Relaxed structures: Mg7S5Se2

Biaxial strain was applied to Mg7S5Se2 in the (0001) plane. Positive strain is tensile. Indices refer to the conventional cell of the ordered crystal (R-3m). On the cubic axes of the simpler crystal in which S and Se aren't told apart, (0001) is of the type {111}. The atoms and the rest of the lattice relaxed, so that the only stress is the imposed one.

Mg7S5Se2 (R-3m), relaxed in HSE06 (VASP):
{"group": "R-3m", "cell": {"a": 3.723, "c": 63.842}, "sites": [["Mg", "3a", 0, 0, 0], ["Mg", "6c", 0, 0, 0.1434], ["Mg", "6c", 0, 0, 0.2868], ["Mg", "6c", 0, 0, 0.4264], ["S", "3b", 0, 0, 0.5], ["S", "6c", 0, 0, 0.0698], ["S", "6c", 0, 0, 0.3566], ["Se", "6c", 0, 0, 0.2151]]}

Mg7S5Se2 (R-3m), -0.8% biaxial strain in the (0001) plane, relaxed in HSE06 (VASP):
{"group": "R-3m", "cell": {"a": 3.693, "c": 64.116}, "sites": [["Mg", "3a", 0, 0, 0], ["Mg", "6c", 0, 0, 0.1434], ["Mg", "6c", 0, 0, 0.2868], ["Mg", "6c", 0, 0, 0.4264], ["S", "3b", 0, 0, 0.5], ["S", "6c", 0, 0, 0.0698], ["S", "6c", 0, 0, 0.3566], ["Se", "6c", 0, 0, 0.2151]]}

Mg7S5Se2 (R-3m), -0.8% biaxial strain in the (0001) plane, relaxed in PBEsol (VASP):
{"group": "R-3m", "cell": {"a": 3.687, "c": 64.034}, "sites": [["Mg", "3b", 0, 0, 0.5], ["Mg", "6c", 0, 0, 0.0737], ["Mg", "6c", 0, 0, 0.2132], ["Mg", "6c", 0, 0, 0.3566], ["S", "3a", 0, 0, 0], ["S", "6c", 0, 0, 0.1434], ["S", "6c", 0, 0, 0.4302], ["Se", "6c", 0, 0, 0.2849]]}

Mg7S5Se2 (R-3m), -0.8% biaxial strain in the (0001) plane, relaxed in r2SCAN (VASP):
{"group": "R-3m", "cell": {"a": 3.697, "c": 64.179}, "sites": [["Mg", "3a", 0, 0, 0], ["Mg", "6c", 0, 0, 0.1434], ["Mg", "6c", 0, 0, 0.2868], ["Mg", "6c", 0, 0, 0.4264], ["S", "3b", 0, 0, 0.5], ["S", "6c", 0, 0, 0.0698], ["S", "6c", 0, 0, 0.3566], ["Se", "6c", 0, 0, 0.2151]]}

Mg7S5Se2 (R-3m), -1.6% biaxial strain in the (0001) plane, relaxed in HSE06 (VASP):
{"group": "R-3m", "cell": {"a": 3.663, "c": 64.392}, "sites": [["Mg", "3b", 0, 0, 0.5], ["Mg", "6c", 0, 0, 0.0736], ["Mg", "6c", 0, 0, 0.2132], ["Mg", "6c", 0, 0, 0.3566], ["S", "3a", 0, 0, 0], ["S", "6c", 0, 0, 0.1434], ["S", "6c", 0, 0, 0.4302], ["Se", "6c", 0, 0, 0.2849]]}

Mg7S5Se2 (R-3m), -1.6% biaxial strain in the (0001) plane, relaxed in PBEsol (VASP):
{"group": "R-3m", "cell": {"a": 3.657, "c": 64.328}, "sites": [["Mg", "3a", 0, 0, 0], ["Mg", "6c", 0, 0, 0.1434], ["Mg", "6c", 0, 0, 0.2868], ["Mg", "6c", 0, 0, 0.4263], ["S", "3b", 0, 0, 0.5], ["S", "6c", 0, 0, 0.0698], ["S", "6c", 0, 0, 0.3566], ["Se", "6c", 0, 0, 0.2151]]}

Mg7S5Se2 (R-3m), -1.6% biaxial strain in the (0001) plane, relaxed in r2SCAN (VASP):
{"group": "R-3m", "cell": {"a": 3.667, "c": 64.44}, "sites": [["Mg", "3b", 0, 0, 0.5], ["Mg", "6c", 0, 0, 0.0736], ["Mg", "6c", 0, 0, 0.2132], ["Mg", "6c", 0, 0, 0.3566], ["S", "3a", 0, 0, 0], ["S", "6c", 0, 0, 0.1434], ["S", "6c", 0, 0, 0.4302], ["Se", "6c", 0, 0, 0.2849]]}

Mg7S5Se2 (R-3m), -2.4% biaxial strain in the (0001) plane, relaxed in HSE06 (VASP):
{"group": "R-3m", "cell": {"a": 3.634, "c": 64.67}, "sites": [["Mg", "3b", 0, 0, 0.5], ["Mg", "6c", 0, 0, 0.0736], ["Mg", "6c", 0, 0, 0.2132], ["Mg", "6c", 0, 0, 0.3566], ["S", "3a", 0, 0, 0], ["S", "6c", 0, 0, 0.1434], ["S", "6c", 0, 0, 0.4302], ["Se", "6c", 0, 0, 0.2849]]}

Mg7S5Se2 (R-3m), -2.4% biaxial strain in the (0001) plane, relaxed in PBEsol (VASP):
{"group": "R-3m", "cell": {"a": 3.627, "c": 64.624}, "sites": [["Mg", "3b", 0, 0, 0.5], ["Mg", "6c", 0, 0, 0.0737], ["Mg", "6c", 0, 0, 0.2132], ["Mg", "6c", 0, 0, 0.3566], ["S", "3a", 0, 0, 0], ["S", "6c", 0, 0, 0.1434], ["S", "6c", 0, 0, 0.4302], ["Se", "6c", 0, 0, 0.2849]]}

Mg7S5Se2 (R-3m), -2.4% biaxial strain in the (0001) plane, relaxed in r2SCAN (VASP):
{"group": "R-3m", "cell": {"a": 3.638, "c": 64.704}, "sites": [["Mg", "3b", 0, 0, 0.5], ["Mg", "6c", 0, 0, 0.0736], ["Mg", "6c", 0, 0, 0.2132], ["Mg", "6c", 0, 0, 0.3566], ["S", "3a", 0, 0, 0], ["S", "6c", 0, 0, 0.1434], ["S", "6c", 0, 0, 0.4302], ["Se", "6c", 0, 0, 0.2849]]}

Mg7S5Se2 (R-3m), -2.4% biaxial strain in the (0001) plane, other dimensions held, relaxed in HSE06 (VASP):
{"group": "R-3m", "cell": {"a": 3.634, "c": 63.842}, "sites": [["Mg", "3b", 0, 0, 0.5], ["Mg", "6c", 0, 0, 0.0736], ["Mg", "6c", 0, 0, 0.2132], ["Mg", "6c", 0, 0, 0.3566], ["S", "3a", 0, 0, 0], ["S", "6c", 0, 0, 0.1434], ["S", "6c", 0, 0, 0.4302], ["Se", "6c", 0, 0, 0.2849]]}

Mg7S5Se2 (R-3m), -2.4% biaxial strain in the (0001) plane, other dimensions held, relaxed in PBEsol (VASP):
{"group": "R-3m", "cell": {"a": 3.627, "c": 63.74}, "sites": [["Mg", "3a", 0, 0, 0], ["Mg", "6c", 0, 0, 0.1434], ["Mg", "6c", 0, 0, 0.2868], ["Mg", "6c", 0, 0, 0.4263], ["S", "3b", 0, 0, 0.5], ["S", "6c", 0, 0, 0.0698], ["S", "6c", 0, 0, 0.3566], ["Se", "6c", 0, 0, 0.2151]]}

Mg7S5Se2 (R-3m), -2.4% biaxial strain in the (0001) plane, other dimensions held, relaxed in r2SCAN (VASP):
{"group": "R-3m", "cell": {"a": 3.638, "c": 63.92}, "sites": [["Mg", "3a", 0, 0, 0], ["Mg", "6c", 0, 0, 0.1434], ["Mg", "6c", 0, 0, 0.2868], ["Mg", "6c", 0, 0, 0.4264], ["S", "3b", 0, 0, 0.5], ["S", "6c", 0, 0, 0.0698], ["S", "6c", 0, 0, 0.3566], ["Se", "6c", 0, 0, 0.2151]]}
